Relaxed structures: ZnSnO3

In ZnSnO3, one Sn atom in 8 was replaced by Si, V or Ge. All runs used one cell of 40 atoms, in which the atoms and the lattice relaxed.

ZnSnO3 (R3c), relaxed in r2SCAN (VASP):
{"group": "R3c", "cell": {"a": 5.28, "c": 14.044}, "sites": [["O", "18b", 0.0359, 0.3569, 0.2871], ["Sn", "6a", 0, 0, 0.2173], ["Zn", "6a", 0, 0, 0.4996]]}

ZnSnO3 (R3c), relaxed in SG4 (VASP):
{"group": "R3c", "cell": {"a": 5.289, "c": 14.02}, "sites": [["O", "18b", 0.036, 0.3595, 0.2864], ["Sn", "6a", 0, 0, 0.2181], ["Zn", "6a", 0, 0, 0.001]]}

Si substituting for Sn in ZnSnO3 (R3c), 1 in 8, relaxed in r2SCAN (VASP):
{"group": "R3", "cell": {"a": 10.453, "c": 13.898}, "sites": [["O", "9b", 0.0114, 0.1759, 0.2106], ["O", "9b", 0.0171, 0.3414, 0.7097], ["O", "9b", 0.0199, 0.6805, 0.2163], ["O", "9b", 0.0204, 0.8616, 0.7197], ["O", "9b", 0.1468, 0.0133, 0.8714], ["O", "9b", 0.155, 0.1525, 0.3808], ["O", "9b", 0.1597, 0.6803, 0.7117], ["O", "9b", 0.1604, 0.4816, 0.213], ["Si", "3a", 0, 0, 0.7847], ["Sn", "3a", 0, 0, 0.2819], ["Sn", "9b", 0.0019, 0.5008, 0.7835], ["Sn", "9b", 0.1653, 0.3337, 0.6151], ["Zn", "3a", 0, 0, 0.5002], ["Zn", "3a", 0, 0, 0.9935], ["Zn", "9b", 0.0102, 0.5055, 0.4995], ["Zn", "9b", 0.1687, 0.8243, 0.34]]}

Si substituting for Sn in ZnSnO3 (R3c), 1 in 8, relaxed in PBEsol (VASP):
{"group": "R3", "cell": {"a": 10.466, "c": 13.884}, "sites": [["O", "9b", 0.0114, 0.1773, 0.2112], ["O", "9b", 0.017, 0.3401, 0.7102], ["O", "9b", 0.0194, 0.6816, 0.2168], ["O", "9b", 0.02, 0.8606, 0.7198], ["O", "9b", 0.1461, 0.0124, 0.8718], ["O", "9b", 0.1539, 0.1528, 0.3812], ["O", "9b", 0.1612, 0.6815, 0.7123], ["O", "9b", 0.1619, 0.4818, 0.2135], ["Si", "3a", 0, 0, 0.7846], ["Sn", "3a", 0, 0, 0.281], ["Sn", "9b", 0.0018, 0.5009, 0.7826], ["Sn", "9b", 0.1653, 0.3334, 0.6145], ["Zn", "3a", 0, 0, 0.499], ["Zn", "3a", 0, 0, 0.9936], ["Zn", "9b", 0.0103, 0.5054, 0.4992], ["Zn", "9b", 0.1688, 0.8244, 0.3389]]}

V substituting for Sn in ZnSnO3 (R3c), 1 in 8, spin-polarized, relaxed in r2SCAN (VASP):
{"group": "R3", "cell": {"a": 10.507, "c": 13.972}, "sites": [["O", "9b", 0.0158, 0.1783, 0.2133], ["O", "9b", 0.0172, 0.6785, 0.2137], ["O", "9b", 0.018, 0.8521, 0.7134], ["O", "9b", 0.0183, 0.3396, 0.713], ["O", "9b", 0.1526, 0.0111, 0.8761], ["O", "9b", 0.1552, 0.1505, 0.3804], ["O", "9b", 0.1606, 0.4813, 0.2131], ["O", "9b", 0.1606, 0.6795, 0.7124], ["Sn", "3a", 0, 0, 0.2827], ["Sn", "9b", 0.0001, 0.4994, 0.2826], ["Sn", "9b", 0.0017, 0.5012, 0.7831], ["V", "3a", 0, 0, 0.7808], ["Zn", "3a", 0, 0, 0.501], ["Zn", "3a", 0, 0, 0.9926], ["Zn", "9b", 0.0062, 0.5014, 0.502], ["Zn", "9b", 0.1676, 0.8304, 0.3362]]}

V substituting for Sn in ZnSnO3 (R3c), 1 in 8, spin-polarized, relaxed in PBEsol (VASP):
{"group": "R3", "cell": {"a": 10.517, "c": 13.958}, "sites": [["O", "9b", 0.0162, 0.6791, 0.2143], ["O", "9b", 0.0163, 0.1799, 0.2143], ["O", "9b", 0.0171, 0.8532, 0.7134], ["O", "9b", 0.0187, 0.3384, 0.714], ["O", "9b", 0.1507, 0.0095, 0.8761], ["O", "9b", 0.154, 0.1515, 0.3812], ["O", "9b", 0.162, 0.4812, 0.2139], ["O", "9b", 0.1624, 0.6813, 0.7134], ["Sn", "3a", 0, 0, 0.2825], ["Sn", "9b", 0.0015, 0.5015, 0.7823], ["Sn", "9b", 0.1663, 0.334, 0.6148], ["V", "3a", 0, 0, 0.7795], ["Zn", "3a", 0, 0, 0.5009], ["Zn", "3a", 0, 0, 0.9919], ["Zn", "9b", 0.0055, 0.5004, 0.5008], ["Zn", "9b", 0.1685, 0.8307, 0.3347]]}

Ge substituting for Sn in ZnSnO3 (R3c), 1 in 8, relaxed in r2SCAN (VASP):
{"group": "R3", "cell": {"a": 10.497, "c": 13.944}, "sites": [["Ge", "3a", 0, 0, 0.7838], ["O", "9b", 0.0135, 0.1769, 0.2115], ["O", "9b", 0.0173, 0.3406, 0.7107], ["O", "9b", 0.0194, 0.8521, 0.7172], ["O", "9b", 0.0199, 0.6803, 0.2153], ["O", "9b", 0.1503, 0.0109, 0.8748], ["O", "9b", 0.155, 0.1505, 0.3802], ["O", "9b", 0.1598, 0.6795, 0.712], ["O", "9b", 0.1604, 0.4818, 0.2127], ["Sn", "3a", 0, 0, 0.2818], ["Sn", "9b", 0.0006, 0.4995, 0.2825], ["Sn", "9b", 0.0014, 0.5004, 0.783], ["Zn", "3a", 0, 0, 0.5], ["Zn", "3a", 0, 0, 0.9947], ["Zn", "9b", 0.0071, 0.5045, 0.5007], ["Zn", "9b", 0.1674, 0.8287, 0.3375]]}

Ge substituting for Sn in ZnSnO3 (R3c), 1 in 8, relaxed in PBEsol (VASP):
{"group": "R3", "cell": {"a": 10.51, "c": 13.932}, "sites": [["Ge", "3a", 0, 0, 0.7832], ["O", "9b", 0.0139, 0.1785, 0.2122], ["O", "9b", 0.0173, 0.3393, 0.7115], ["O", "9b", 0.0191, 0.6812, 0.2159], ["O", "9b", 0.0192, 0.8511, 0.7175], ["O", "9b", 0.1492, 0.0092, 0.8754], ["O", "9b", 0.1537, 0.1511, 0.3808], ["O", "9b", 0.1615, 0.681, 0.7129], ["O", "9b", 0.162, 0.482, 0.2134], ["Sn", "3a", 0, 0, 0.2811], ["Sn", "9b", 0.0004, 0.4994, 0.2816], ["Sn", "9b", 0.0012, 0.5005, 0.7822], ["Zn", "3a", 0, 0, 0.4989], ["Zn", "3a", 0, 0, 0.9948], ["Zn", "9b", 0.0065, 0.5036, 0.4993], ["Zn", "9b", 0.1678, 0.8285, 0.3361]]}

Ge substituting for Sn in ZnSnO3 (R3c), 1 in 8, relaxed in SG4 (VASP):
{"group": "R3", "cell": {"a": 10.511, "c": 13.926}, "sites": [["Ge", "3a", 0, 0, 0.7833], ["O", "9b", 0.0142, 0.1785, 0.2124], ["O", "9b", 0.0176, 0.3397, 0.7115], ["O", "9b", 0.0192, 0.6811, 0.2159], ["O", "9b", 0.0195, 0.8516, 0.7175], ["O", "9b", 0.1493, 0.0096, 0.8754], ["O", "9b", 0.1537, 0.1509, 0.3809], ["O", "9b", 0.1612, 0.681, 0.713], ["O", "9b", 0.1618, 0.4818, 0.2135], ["Sn", "3a", 0, 0, 0.2813], ["Sn", "9b", 0.0005, 0.4995, 0.2817], ["Sn", "9b", 0.0012, 0.5006, 0.7823], ["Zn", "3a", 0, 0, 0.4986], ["Zn", "3a", 0, 0, 0.9945], ["Zn", "9b", 0.0066, 0.5034, 0.499], ["Zn", "9b", 0.1679, 0.8285, 0.3358]]}
